Relaxed structures from a DFT study of interstitial B in HfS2 (P-3m1)

They can include metastable forms and reference structures, such as a clean host or a free molecule. Learned potentials proposed many of the starting structures, and made any amorphous part.

A periodic cell (BHf18S36, charge +3), relaxed in r2SCAN+rVV10:
55
Lattice="10.8913 0 0 5.4457 9.4321 0 0 0 11.7602" pbc="T T T"
Hf 5.457 3.155 0.025
Hf 12.694 3.155 0.042
Hf 10.89 6.29 0.003
Hf 14.497 6.288 0.043
Hf 9.087 9.419 0.035
Hf 12.691 9.416 0.027
Hf 9.093 3.16 0.051
Hf 7.283 6.295 0.051
S 3.616 2.085 1.426
S 7.285 2.075 1.429
S 12.698 5.244 1.45
S 5.442 5.269 1.437
S 10.895 8.379 1.444
S 9.082 5.241 1.454
S 10.894 2.202 1.598
S 7.36 8.334 1.593
S 14.433 8.341 1.581
Hf 5.44 9.422 2.708
S 1.742 0.998 4.446
S 5.456 1.039 4.419
S 9.172 1.003 4.449
S 3.631 4.198 4.422
S 7.282 4.198 4.416
S 10.905 4.176 4.414
S 9.068 7.349 4.408
S 12.731 7.345 4.413
S 5.46 7.437 4.446
Hf 5.461 3.147 5.847
Hf 10.898 6.292 5.789
Hf 9.087 3.197 5.875
Hf 12.718 3.184 5.875
Hf 7.321 6.263 5.874
Hf 14.485 6.261 5.88
Hf 9.128 9.409 5.876
Hf 12.664 9.407 5.881
Hf 5.45 9.43 6.175
S 3.624 2.084 7.266
S 7.293 2.081 7.267
S 5.456 5.267 7.264
S 9.108 5.253 7.296
S 12.692 5.255 7.289
S 10.902 8.358 7.298
S 10.902 2.161 7.357
S 7.328 8.353 7.355
S 14.475 8.353 7.355
S 1.588 0.914 10.416
S 9.3 0.918 10.405
S 5.444 1.038 10.358
S 3.618 4.202 10.368
S 7.283 4.206 10.366
S 10.891 4.161 10.362
S 9.048 7.349 10.359
S 12.728 7.343 10.353
S 5.445 7.59 10.412
B 16.329 9.428 10.518

A periodic cell (BHf18S36, charge +1), relaxed in r2SCAN+rVV10:
55
Lattice="10.8913 0 0 5.4457 9.4321 0 0 0 11.7602" pbc="T T T"
Hf 3.644 6.281 0.046
Hf 7.297 6.301 0.044
Hf 10.885 6.294 0.034
Hf 9.091 9.406 0.02
Hf 1.825 3.136 0.084
Hf 5.454 3.14 0.056
B 9.101 1.047 1.353
S 9.091 5.143 1.375
S 7.2 8.432 1.37
S 10.983 8.427 1.369
S 10.736 1.988 1.541
S 3.654 2.084 1.48
S 5.464 5.239 1.471
S 12.721 5.25 1.479
S 7.459 1.977 1.563
S 14.536 8.587 1.555
S 1.825 1.042 4.468
S 5.462 1.044 4.467
S 9.088 1.046 4.517
S 3.642 4.189 4.458
S 7.276 4.186 4.466
S 10.9 4.189 4.467
S 5.46 7.339 4.466
S 9.088 7.334 4.461
S 12.716 7.338 4.466
Hf 3.643 0 5.897
Hf 1.831 3.145 5.897
Hf 5.453 3.145 5.897
Hf 9.088 3.154 5.921
Hf 3.643 6.281 5.893
Hf 7.272 6.284 5.896
Hf 10.904 6.286 5.897
Hf 5.469 9.423 5.923
Hf 12.706 9.423 5.922
S 3.642 2.095 7.336
S 7.261 2.1 7.333
S 10.915 2.1 7.333
S 5.454 5.236 7.332
S 9.087 5.248 7.342
S 12.72 5.237 7.334
S 7.283 8.375 7.342
S 10.894 8.377 7.344
S 14.533 8.365 7.333
S 9.09 1.047 9.989
S 1.866 1.109 10.338
S 5.441 1.106 10.326
S 7.211 4.188 10.326
S 10.978 4.19 10.342
S 5.429 7.278 10.317
S 9.093 7.332 10.341
S 12.757 7.282 10.325
S 3.641 4.182 10.414
Hf 7.333 0.027 11.529
Hf 10.844 0.027 11.519
Hf 9.087 3.074 11.526

A periodic cell (BHf18S36, charge +1, atomic moments summing to 1.2 μB), relaxed in r2SCAN+rVV10:
55
Lattice="10.8913 0 0 5.4457 9.4321 0 0 0 11.7602" pbc="T T T"
Hf 5.401 3.155 0.024
Hf 3.633 6.244 0.029
Hf 10.892 6.29 0.012
Hf 9.086 9.42 0.001
Hf 1.865 3.158 0.052
S 5.456 5.232 1.45
S 9.083 5.175 1.385
S 7.222 8.407 1.376
S 10.958 8.415 1.375
B 9.095 1.047 1.53
S 7.458 1.95 1.529
S 10.711 1.967 1.522
S 3.649 2.077 1.478
S 12.718 5.243 1.476
S 14.512 8.611 1.524
S 1.823 1.046 4.473
S 5.467 1.045 4.471
S 9.095 1.047 4.503
S 3.645 4.192 4.471
S 7.283 4.187 4.47
S 10.904 4.185 4.471
S 5.46 7.342 4.473
S 9.093 7.335 4.465
S 12.726 7.34 4.473
Hf 3.644 0 5.893
Hf 1.832 3.143 5.903
Hf 5.461 3.144 5.899
Hf 9.092 3.15 5.922
Hf 3.647 6.284 5.903
Hf 7.277 6.285 5.892
Hf 10.906 6.284 5.892
Hf 5.471 9.425 5.928
Hf 12.714 9.426 5.92
S 3.647 2.092 7.329
S 7.272 2.096 7.337
S 10.911 2.097 7.34
S 5.464 5.238 7.329
S 9.091 5.245 7.333
S 12.721 5.239 7.33
S 7.286 8.376 7.335
S 10.9 8.379 7.331
S 14.536 8.378 7.339
S 9.106 1.059 10.181
S 1.862 1.109 10.299
S 5.428 1.115 10.3
S 7.214 4.191 10.31
S 10.973 4.19 10.308
S 5.434 7.274 10.306
S 9.095 7.335 10.324
S 12.758 7.267 10.305
S 3.635 4.192 10.359
Hf 12.681 9.406 11.535
Hf 9.092 3.188 11.569
Hf 5.501 9.406 11.559
Hf 7.281 6.29 11.758

A periodic cell (BHf18S36, charge -1), relaxed in r2SCAN+rVV10:
55
Lattice="10.8913 0 0 5.4457 9.4321 0 0 0 11.7602" pbc="T T T"
Hf 3.686 0.005 0.009
Hf 7.388 0.155 0.105
Hf 9.017 2.957 0.139
Hf 10.886 6.271 0.059
B 9.457 0.884 1.294
S 3.574 2.09 1.433
S 12.739 5.234 1.447
S 5.423 5.296 1.421
S 7.221 8.406 1.355
S 10.957 1.912 1.527
S 9.066 5.195 1.471
S 10.911 8.408 1.455
S 6.961 2.188 1.568
S 14.648 8.499 1.57
S 1.827 1.048 4.456
S 5.453 1.053 4.453
S 9.082 1.059 4.453
S 3.642 4.194 4.454
S 7.269 4.193 4.452
S 10.906 4.193 4.454
S 5.458 7.335 4.457
S 9.086 7.337 4.45
S 12.721 7.329 4.452
Hf 3.643 0.004 5.884
Hf 7.264 0.003 5.88
Hf 1.83 3.148 5.89
Hf 5.452 3.147 5.892
Hf 9.08 3.155 5.891
Hf 3.639 6.285 5.895
Hf 7.273 6.287 5.885
Hf 10.897 6.292 5.89
Hf 5.457 9.431 5.895
S 3.64 2.095 7.322
S 7.266 2.097 7.313
S 10.901 2.101 7.313
S 5.458 5.236 7.321
S 9.087 5.245 7.328
S 12.71 5.242 7.331
S 7.276 8.383 7.318
S 10.899 8.384 7.321
S 14.525 8.384 7.313
S 9.05 1.071 10.148
S 1.938 1.077 10.214
S 5.486 7.231 10.24
S 5.493 1.061 10.349
S 3.561 4.223 10.305
S 9.118 7.319 10.343
S 7.29 4.143 10.369
S 10.817 4.149 10.429
S 12.719 7.415 10.425
Hf 5.536 9.416 11.475
Hf 1.805 3.126 11.735
Hf 5.437 3.171 11.722
Hf 14.512 6.292 11.734
Hf 7.282 6.268 11.755

A periodic cell (BHf18S36, atomic moments summing to 0.6 μB), relaxed in r2SCAN+rVV10:
55
Lattice="10.8913 0 0 5.4457 9.4321 0 0 0 11.7602" pbc="T T T"
Hf 3.669 6.349 0
Hf 7.267 6.197 0.055
Hf 9.019 9.288 0.149
Hf 5.502 9.289 0.166
B 1.831 1.502 0.581
S 3.424 2.134 1.376
S 7.257 2.095 1.416
S 11.107 2.107 1.395
S 5.392 5.135 1.428
S 9.126 5.134 1.421
S 12.695 5.245 1.389
S 10.913 8.356 1.507
S 14.486 8.351 1.503
S 7.238 8.101 1.59
S 9.084 1.049 4.45
S 1.82 1.04 4.459
S 5.448 1.049 4.451
S 3.634 4.188 4.453
S 7.264 4.191 4.455
S 10.896 4.187 4.455
S 5.448 7.336 4.459
S 9.082 7.337 4.462
S 12.711 7.332 4.455
Hf 1.82 3.138 5.883
Hf 5.451 3.142 5.889
Hf 9.078 3.141 5.888
Hf 3.634 6.285 5.884
Hf 7.264 6.288 5.888
Hf 10.896 6.284 5.886
Hf 5.445 9.428 5.892
Hf 9.085 9.43 5.893
Hf 12.711 9.429 5.886
S 3.634 2.093 7.326
S 7.264 2.089 7.322
S 10.895 2.092 7.324
S 5.452 5.24 7.315
S 9.075 5.239 7.315
S 12.712 5.235 7.314
S 7.264 8.387 7.327
S 10.898 8.381 7.321
S 14.523 8.382 7.321
S 3.774 4.319 10.184
S 10.739 4.318 10.193
S 7.253 4.107 10.29
S 9.01 7.327 10.348
S 12.713 7.359 10.323
S 5.368 0.96 10.386
S 9.151 0.966 10.388
S 1.8 1.14 10.45
S 5.501 7.331 10.354
Hf 12.713 3.559 11.384
Hf 5.453 3.094 11.7
Hf 9.065 3.084 11.702
Hf 10.855 6.348 11.748
Hf 12.696 9.42 11.758

A periodic cell (BHf18S36, charge +2, atomic moments summing to 0.6 μB), relaxed in r2SCAN+rVV10:
55
Lattice="10.8913 0 0 5.4457 9.4321 0 0 0 11.7602" pbc="T T T"
Hf 10.887 6.287 0.046
Hf 9.087 9.409 0.047
Hf 5.404 3.159 0.123
Hf 3.636 6.203 0.098
Hf 7.278 6.283 0.052
Hf 1.875 3.163 0.152
S 9.084 5.19 1.438
S 7.226 8.4 1.429
S 10.942 8.4 1.425
S 3.646 2.054 1.534
S 5.461 5.24 1.535
S 12.704 5.253 1.533
S 7.497 1.961 1.57
S 10.681 1.965 1.567
S 14.532 8.652 1.569
B 9.096 1.054 2.303
S 9.093 1.053 4.235
S 1.833 1.06 4.385
S 5.463 1.059 4.379
S 3.647 4.19 4.419
S 7.27 4.191 4.383
S 10.923 4.184 4.389
S 5.462 7.33 4.38
S 9.092 7.336 4.378
S 12.731 7.329 4.378
Hf 3.652 0.006 5.794
Hf 9.092 3.228 5.833
Hf 3.649 6.282 5.848
Hf 7.27 6.281 5.796
Hf 10.915 6.286 5.793
Hf 5.54 9.388 5.831
Hf 12.642 9.384 5.832
Hf 1.841 3.146 5.864
Hf 5.459 3.145 5.852
S 7.326 2.062 7.21
S 10.861 2.067 7.216
S 14.537 8.44 7.206
S 3.653 2.08 7.277
S 5.469 5.243 7.273
S 12.714 5.25 7.273
S 9.097 5.253 7.256
S 7.291 8.38 7.256
S 10.899 8.379 7.261
S 9.084 1.046 10.26
S 1.851 1.13 10.385
S 5.439 1.123 10.364
S 3.632 4.178 10.422
S 7.193 4.179 10.371
S 10.986 4.177 10.383
S 5.402 7.275 10.371
S 9.089 7.333 10.358
S 12.774 7.281 10.363
Hf 9.088 3.187 11.62
Hf 5.496 9.404 11.614
Hf 12.675 9.402 11.612

A periodic cell (BHf18S36, charge -1), relaxed in r2SCAN+rVV10:
55
Lattice="10.8913 0 0 5.4457 9.4321 0 0 0 11.7602" pbc="T T T"
Hf 3.626 0.003 0.001
Hf 5.439 3.144 0.018
Hf 9.085 3.147 0.013
Hf 7.261 6.297 0.015
Hf 10.887 6.299 0.017
Hf 14.518 6.297 0.011
S 3.616 2.105 1.43
S 7.264 2.096 1.43
S 10.899 2.105 1.433
S 5.443 5.25 1.438
S 9.076 5.245 1.441
S 12.702 5.238 1.435
S 7.258 8.397 1.437
S 10.892 8.401 1.431
S 14.52 8.4 1.43
S 7.246 4.163 4.253
S 5.338 7.417 4.339
S 9.166 7.431 4.324
S 1.808 1.077 4.448
S 12.686 7.245 4.415
S 5.469 1.067 4.461
S 9.031 1.068 4.47
S 3.694 4.146 4.525
S 10.803 4.141 4.525
Hf 7.27 6.408 5.55
Hf 14.498 6.262 5.846
Hf 12.703 9.397 5.846
Hf 3.643 0.032 5.878
Hf 10.872 0.023 5.87
Hf 12.682 3.145 5.904
Hf 10.864 6.269 5.855
Hf 5.623 3.154 5.98
Hf 8.871 3.159 5.976
B 7.276 4.612 7.048
S 7.249 8.323 7.23
S 3.644 2.093 7.32
S 10.84 2.096 7.324
S 12.697 5.247 7.318
S 10.841 8.317 7.305
S 14.547 8.314 7.292
S 7.205 1.781 7.44
S 5.59 5.292 7.42
S 8.925 5.345 7.38
S 1.818 1.055 10.319
S 5.436 1.06 10.332
S 9.081 1.062 10.33
S 3.639 4.209 10.325
S 10.884 4.213 10.322
S 5.445 7.345 10.337
S 9.078 7.346 10.336
S 12.702 7.339 10.329
S 7.26 4.201 10.352
Hf 12.703 3.151 11.736
Hf 0.003 0.006 11.759
Hf 7.259 0.003 11.753

A periodic cell (BHf18S36, charge -1), relaxed in r2SCAN+rVV10:
55
Lattice="10.8913 0 0 5.4457 9.4321 0 0 0 11.7602" pbc="T T T"
Hf 7.273 6.19 0.055
Hf 8.999 9.277 0.137
Hf 5.518 9.284 0.161
B 1.835 1.493 0.574
S 3.431 2.125 1.378
S 7.252 2.093 1.417
S 11.105 2.103 1.396
S 5.384 5.131 1.421
S 9.134 5.131 1.419
S 12.69 5.257 1.42
S 10.911 8.362 1.502
S 14.485 8.351 1.496
S 7.237 8.079 1.595
S 9.089 1.054 4.445
S 1.815 1.047 4.456
S 5.452 1.053 4.45
S 3.641 4.192 4.459
S 7.269 4.192 4.451
S 10.893 4.188 4.452
S 5.454 7.339 4.459
S 9.079 7.34 4.458
S 12.713 7.339 4.459
Hf 3.637 0.001 5.888
Hf 7.267 0.002 5.885
Hf 1.817 3.139 5.883
Hf 5.454 3.142 5.891
Hf 9.079 3.141 5.892
Hf 3.635 6.289 5.885
Hf 7.269 6.285 5.894
Hf 10.893 6.283 5.883
Hf 5.446 9.431 5.897
S 3.634 2.095 7.329
S 7.262 2.091 7.324
S 10.897 2.096 7.329
S 5.448 5.24 7.314
S 9.079 5.238 7.321
S 12.71 5.238 7.317
S 7.266 8.386 7.329
S 10.897 8.383 7.32
S 14.52 8.385 7.321
S 3.763 4.319 10.193
S 10.74 4.314 10.197
S 7.255 4.101 10.287
S 5.504 7.327 10.349
S 9.008 7.322 10.329
S 12.713 7.37 10.317
S 5.368 0.958 10.385
S 9.157 0.965 10.385
S 1.803 1.151 10.431
Hf 12.705 3.563 11.42
Hf 5.445 3.089 11.699
Hf 9.072 3.08 11.706
Hf 10.857 6.349 11.743
Hf 14.55 6.345 11.754
Hf 12.695 9.422 11.759

A periodic cell (BHf36S72, charge +3), relaxed in r2SCAN+rVV10:
109
Lattice="10.8913 -6.2881 -5.8801 0 12.5762 -5.8801 10.8913 6.2881 5.8801" pbc="T T T"
Hf 10.889 6.287 -9
S 10.889 -2.127 -7.269
S 9.075 1.061 -7.311
S 12.703 1.061 -7.311
S 7.26 4.191 -7.303
S 14.518 4.192 -7.302
S 10.889 4.29 -7.267
S 5.455 7.329 -7.311
S 9.16 7.287 -7.266
S 12.619 7.287 -7.267
S 16.323 7.329 -7.312
S 3.601 10.495 -7.269
S 7.27 10.473 -7.311
S 10.889 10.477 -7.302
S 14.508 10.472 -7.312
S 18.175 10.494 -7.269
Hf 10.889 0.013 -5.877
Hf 5.455 9.426 -5.877
Hf 16.321 9.424 -5.877
Hf 9.091 -3.111 -5.813
Hf 12.688 -3.112 -5.814
Hf 9.005 3.109 -5.847
Hf 12.772 3.108 -5.847
Hf 7.195 6.245 -5.847
Hf 14.583 6.247 -5.847
Hf 1.849 9.43 -5.813
Hf 19.928 9.43 -5.813
Hf 9.077 9.509 -5.846
Hf 12.702 9.508 -5.846
Hf 3.647 12.545 -5.814
Hf 18.131 12.544 -5.814
Hf 10.89 6.287 -5.545
S 10.888 2.13 -4.468
S 7.287 8.366 -4.469
S 14.489 8.366 -4.467
S 9.078 -1.028 -4.433
S 12.701 -1.028 -4.433
S 7.236 2.075 -4.445
S 14.542 2.074 -4.444
S 5.414 5.23 -4.445
S 9.018 5.206 -4.369
S 12.761 5.206 -4.369
S 16.364 5.23 -4.446
S 3.648 8.376 -4.434
S 10.889 8.449 -4.37
S 18.13 8.377 -4.434
S 5.46 11.515 -4.434
S 16.319 11.513 -4.434
S 9.066 11.558 -4.443
S 12.711 11.559 -4.444
S 10.889 -4.106 -4.27
S 1.889 11.484 -4.267
S 19.889 11.484 -4.268
S 5.376 1.03 -1.414
S 16.403 1.03 -1.414
S 9.065 1.054 -1.445
S 12.713 1.052 -1.444
S 3.58 4.142 -1.415
S 18.199 4.142 -1.414
S 7.239 4.18 -1.426
S 10.889 4.192 -1.425
S 14.538 4.18 -1.425
S 5.445 7.323 -1.445
S 9.074 7.336 -1.425
S 12.704 7.336 -1.425
S 16.334 7.324 -1.446
S 7.269 10.485 -1.445
S 10.889 10.501 -1.427
S 14.509 10.484 -1.446
S 9.094 13.692 -1.414
S 12.685 13.691 -1.413
S 1.591 0.92 -1.322
S 20.187 0.919 -1.322
S 10.889 17.025 -1.319
Hf 7.251 0.023 -0.018
Hf 10.888 0.039 -0.018
Hf 14.528 0.022 -0.018
Hf 5.441 3.142 0.019
Hf 16.337 3.143 0.019
Hf 9.07 3.154 0.004
Hf 12.707 3.153 0.004
Hf 3.644 6.269 -0.018
Hf 7.266 6.279 0.004
Hf 10.889 6.288 0.008
Hf 14.513 6.281 0.004
Hf 18.134 6.269 -0.018
Hf 5.477 9.412 -0.02
Hf 9.085 9.429 0.004
Hf 12.694 9.429 0.004
Hf 16.301 9.413 -0.02
Hf 7.283 12.572 -0.018
Hf 10.889 12.576 0.019
Hf 14.495 12.57 -0.018
S 3.595 2.076 1.442
S 7.248 2.088 1.438
S 10.888 2.095 1.437
S 14.53 2.088 1.438
S 18.184 2.076 1.441
S 5.431 5.234 1.438
S 9.069 5.236 1.44
S 12.71 5.236 1.44
S 16.346 5.234 1.438
S 7.259 8.383 1.435
S 10.889 8.39 1.44
S 14.52 8.384 1.436
S 9.073 11.54 1.438
S 12.705 11.54 1.439
S 10.889 14.709 1.442
B 10.888 6.288 4.664

A periodic cell (BHf18S36, charge +3), relaxed in r2SCAN+rVV10:
55
Lattice="10.8913 0 0 5.4457 9.4321 0 0 0 11.7602" pbc="T T T"
Hf 14.468 6.304 0.019
Hf 10.832 0.01 0.064
Hf 9.014 3.167 0.069
Hf 12.654 3.169 0.062
S 3.57 2.102 1.445
S 5.395 5.256 1.443
S 7.218 8.4 1.445
S 7.197 2.12 1.471
S 10.837 2.112 1.478
S 9.006 5.267 1.471
S 12.64 5.259 1.468
S 14.454 8.407 1.47
S 10.807 8.419 1.6
B 10.361 8.679 3.347
S 5.435 0.774 4.252
S 9.304 7.46 4.254
S 9.099 1.004 4.415
S 3.686 4.141 4.378
S 7.278 4.168 4.384
S 10.947 4.184 4.418
S 5.524 7.312 4.376
S 12.768 7.297 4.401
S 1.907 0.989 4.451
Hf 1.847 3.096 5.813
Hf 9.124 3.112 5.819
Hf 5.476 3.21 5.839
Hf 7.208 6.218 5.84
Hf 3.662 6.265 5.766
Hf 5.495 9.42 5.82
Hf 11.027 6.21 5.934
Hf 12.84 9.349 5.933
Hf 9.08 9.424 6.06
S 7.246 2.053 7.211
S 9.103 5.27 7.208
S 3.723 2.108 7.293
S 10.923 2.073 7.266
S 5.502 5.202 7.268
S 12.814 5.201 7.289
S 7.285 8.291 7.289
S 10.958 8.344 7.315
S 14.601 8.308 7.289
S 1.721 1.082 10.325
S 9.036 1.083 10.339
S 3.559 4.21 10.342
S 7.22 4.196 10.336
S 10.825 4.19 10.343
S 5.381 7.37 10.342
S 5.397 1.022 10.379
S 9.059 7.368 10.371
S 12.588 7.39 10.426
Hf 3.477 0.071 11.698
Hf 7.304 0.094 11.748
Hf 7.19 6.298 11.746
Hf 5.386 3.174 11.756
Hf 10.814 6.193 11.755

A periodic cell (BHf36S72, charge +3), relaxed in r2SCAN+rVV10:
109
Lattice="10.8913 -6.2881 -5.8801 0 12.5762 -5.8801 10.8913 6.2881 5.8801" pbc="T T T"
S 10.88 -2.361 -7.539
S 12.696 1.027 -7.351
S 10.908 4.191 -7.36
S 16.358 7.303 -7.35
S 14.528 10.46 -7.363
S 18.162 10.492 -7.352
S 9.107 1.025 -7.342
S 7.256 4.183 -7.344
S 14.556 4.184 -7.349
S 5.471 7.309 -7.327
S 9.094 7.32 -7.336
S 12.734 7.316 -7.341
S 3.678 10.445 -7.336
S 7.298 10.455 -7.334
S 10.911 10.468 -7.338
Hf 9.065 3.185 -5.95
Hf 12.751 3.177 -5.95
Hf 16.327 9.371 -5.953
Hf 16.323 3.123 -5.868
Hf 3.679 6.301 -5.857
Hf 7.29 6.29 -5.883
Hf 10.912 6.287 -5.911
Hf 14.534 6.278 -5.885
Hf 18.161 6.306 -5.868
Hf 5.498 9.404 -5.897
Hf 9.113 9.408 -5.894
Hf 12.714 9.41 -5.913
Hf 0.152 12.504 -5.851
Hf 3.735 12.512 -5.904
Hf 7.308 12.539 -5.899
Hf 10.901 12.546 -5.886
Hf 9.05 -3.131 -5.758
Hf 10.906 0.176 -5.845
Hf 5.493 3.13 -5.849
Hf 18.002 12.468 -5.849
S 12.658 -1.104 -4.558
S 19.987 11.593 -4.563
S 10.93 -4.218 -4.484
S 9.138 -1.045 -4.484
S 7.308 2.075 -4.467
S 10.91 2.123 -4.459
S 14.511 2.064 -4.482
S 9.11 5.212 -4.469
S 12.721 5.213 -4.47
S 16.348 5.23 -4.455
S 10.924 8.362 -4.461
S 14.549 8.379 -4.471
S 18.171 8.404 -4.483
S 1.883 11.491 -4.45
S 9.111 11.501 -4.45
S 12.745 11.508 -4.471
S 16.317 11.493 -4.462
S 5.484 5.23 -4.44
S 3.661 8.38 -4.448
S 7.299 8.363 -4.449
S 5.502 11.492 -4.449
S 20.191 1.182 -1.656
S 1.912 0.988 -1.451
S 5.497 1.019 -1.457
S 16.369 1.029 -1.468
S 12.709 1.051 -1.468
S 3.652 4.147 -1.461
S 5.466 7.323 -1.45
S 7.251 10.482 -1.452
S 9.096 13.606 -1.451
S 10.941 16.766 -1.459
S 9.109 1.035 -1.447
S 7.303 4.179 -1.446
S 10.91 4.164 -1.428
S 14.524 4.196 -1.436
S 18.2 4.164 -1.428
S 9.137 7.336 -1.379
S 16.333 7.328 -1.434
S 10.92 10.422 -1.375
S 14.554 10.473 -1.425
S 12.737 13.588 -1.445
S 12.656 7.363 -1.324
Hf 14.478 -0.017 -0.074
Hf 3.648 6.258 -0.051
Hf 8.989 9.478 -0.06
Hf 9.108 15.712 -0.054
Hf 1.949 3.044 0.028
Hf 5.509 3.127 -0.039
Hf 9.085 3.09 0.022
Hf 12.74 3.104 0.027
Hf 16.332 3.145 -0.044
Hf 10.885 6.143 0.008
Hf 7.267 6.271 -0.009
Hf 14.527 6.281 0.025
Hf 18.145 6.287 -0.041
Hf 12.826 9.503 0.009
Hf 10.906 12.573 -0.006
Hf 12.75 15.666 -0.039
S 18.175 2.032 1.391
S 3.692 2.052 1.429
S 7.275 2.066 1.431
S 10.915 2.062 1.437
S 14.56 2.06 1.41
S 5.442 5.219 1.405
S 16.371 5.215 1.419
S 7.264 8.375 1.426
S 9.081 11.523 1.425
S 10.904 14.68 1.406
S 9.071 5.205 1.451
S 12.721 5.208 1.457
S 14.551 8.379 1.46
S 12.732 11.545 1.452
S 10.87 8.39 1.595
B 10.381 8.673 3.345

A periodic cell (BHf18S36, charge +3), relaxed in r2SCAN+rVV10:
55
Lattice="10.8913 0 0 5.4457 9.4321 0 0 0 11.7602" pbc="T T T"
Hf 9.032 3.175 0.143
Hf 10.909 6.302 0.083
Hf 14.503 6.307 0.067
Hf 12.71 9.412 0.057
Hf 5.486 3.172 0.157
Hf 7.262 6.263 0.163
S 12.71 5.193 1.44
S 10.852 8.416 1.435
S 14.567 8.417 1.43
S 7.269 2.076 1.544
S 3.407 1.959 1.564
S 11.126 1.951 1.558
S 9.091 5.248 1.554
S 5.43 5.256 1.551
S 7.259 8.65 1.551
B 1.817 1.053 2.332
S 1.816 1.046 4.231
S 5.443 1.061 4.39
S 9.074 1.054 4.386
S 3.639 4.178 4.388
S 7.259 4.187 4.423
S 10.884 4.186 4.391
S 5.45 7.328 4.386
S 9.073 7.327 4.393
S 12.707 7.335 4.377
Hf 7.259 0.002 5.8
Hf 12.708 3.233 5.846
Hf 3.632 6.279 5.796
Hf 10.89 6.28 5.804
Hf 9.158 9.386 5.844
Hf 16.248 9.38 5.845
Hf 5.452 3.147 5.871
Hf 9.067 3.144 5.861
Hf 7.258 6.276 5.863
S 3.582 2.066 7.223
S 10.94 2.063 7.214
S 7.259 8.441 7.211
S 7.261 2.077 7.286
S 5.429 5.247 7.286
S 9.088 5.245 7.285
S 12.71 5.247 7.269
S 10.901 8.377 7.268
S 14.51 8.372 7.267
S 1.818 1.054 10.251
S 5.469 1.146 10.388
S 9.053 1.143 10.381
S 3.722 4.167 10.394
S 10.807 4.172 10.391
S 5.513 7.269 10.386
S 9.014 7.271 10.389
S 12.705 7.336 10.37
S 7.258 4.203 10.502
Hf 12.709 3.198 11.611
Hf 9.124 9.41 11.598
Hf 16.299 9.412 11.588

A periodic cell (BHf18S36, charge +3), relaxed in HSE06:
55
Lattice="10.8913 0 0 5.4457 9.4321 0 0 0 11.7602" pbc="T T T"
Hf 5.453 3.152 0.006
Hf 9.104 3.164 0.045
Hf 12.693 3.161 0.033
Hf 7.293 6.298 0.042
Hf 14.492 6.29 0.037
Hf 9.091 9.411 0.026
Hf 12.693 9.405 0.023
S 3.613 2.082 1.415
S 7.287 2.075 1.415
S 12.694 5.246 1.447
S 5.445 5.271 1.422
S 10.894 8.37 1.441
S 9.09 5.247 1.451
S 10.9 2.209 1.605
S 7.36 8.337 1.591
S 14.425 8.332 1.592
Hf 5.44 9.424 2.701
S 5.455 1.044 4.426
S 3.632 4.196 4.428
S 7.277 4.196 4.426
S 10.904 4.177 4.415
S 9.069 7.349 4.41
S 12.728 7.345 4.413
S 1.735 0.997 4.452
S 9.173 1.001 4.454
S 5.458 7.44 4.453
Hf 10.897 6.291 5.798
Hf 5.457 3.148 5.864
Hf 9.089 3.197 5.879
Hf 12.715 3.187 5.879
Hf 7.32 6.266 5.877
Hf 14.482 6.263 5.882
Hf 9.126 9.409 5.878
Hf 12.665 9.405 5.883
Hf 5.449 9.431 6.182
S 3.616 2.082 7.277
S 7.296 2.08 7.275
S 5.455 5.275 7.273
S 9.107 5.255 7.304
S 12.69 5.255 7.299
S 10.9 8.358 7.305
S 10.902 2.164 7.367
S 7.329 8.354 7.364
S 14.471 8.351 7.364
S 5.448 1.03 10.348
S 10.894 4.161 10.344
S 9.054 7.348 10.341
S 12.73 7.343 10.336
S 1.584 0.912 10.415
S 9.303 0.914 10.413
S 3.614 4.206 10.355
S 7.29 4.207 10.359
S 5.444 7.592 10.412
B 16.333 9.426 10.535
Hf 10.893 6.288 11.75

A periodic cell (BHf18S36, net moment 1 μB), relaxed in HSE06:
55
Lattice="10.8913 0 0 5.4457 9.4321 0 0 0 11.7602" pbc="T T T"
Hf 14.561 6.358 0
Hf 12.696 9.421 0.001
Hf 7.27 6.197 0.053
Hf 5.514 9.283 0.173
Hf 9.007 9.282 0.157
B 1.831 1.502 0.58
S 3.426 2.132 1.371
S 7.255 2.094 1.416
S 11.103 2.106 1.389
S 5.392 5.134 1.417
S 9.13 5.133 1.413
S 12.695 5.249 1.383
S 10.916 8.362 1.515
S 14.485 8.354 1.509
S 7.238 8.088 1.599
S 1.822 1.043 4.465
S 5.444 1.048 4.457
S 9.083 1.048 4.458
S 3.635 4.187 4.458
S 7.266 4.19 4.455
S 10.893 4.19 4.456
S 5.451 7.332 4.463
S 9.079 7.331 4.459
S 12.71 7.334 4.456
Hf 1.817 3.144 5.883
Hf 5.454 3.144 5.888
Hf 9.077 3.145 5.888
Hf 3.631 6.285 5.884
Hf 7.268 6.282 5.888
Hf 10.895 6.287 5.885
Hf 5.448 9.426 5.893
Hf 9.083 9.421 5.893
Hf 12.708 9.428 5.887
S 3.633 2.091 7.316
S 7.266 2.09 7.319
S 10.894 2.094 7.318
S 5.449 5.241 7.314
S 9.081 5.239 7.316
S 12.708 5.239 7.316
S 7.264 8.379 7.325
S 10.898 8.38 7.319
S 14.523 8.381 7.315
S 3.78 4.333 10.185
S 10.731 4.33 10.198
S 7.252 4.116 10.287
S 9.007 7.327 10.341
S 12.713 7.361 10.325
S 5.361 0.951 10.395
S 9.158 0.957 10.399
S 1.801 1.142 10.444
S 5.506 7.328 10.35
Hf 12.713 3.556 11.38
Hf 5.453 3.09 11.694
Hf 9.062 3.081 11.699
Hf 10.854 6.359 11.75
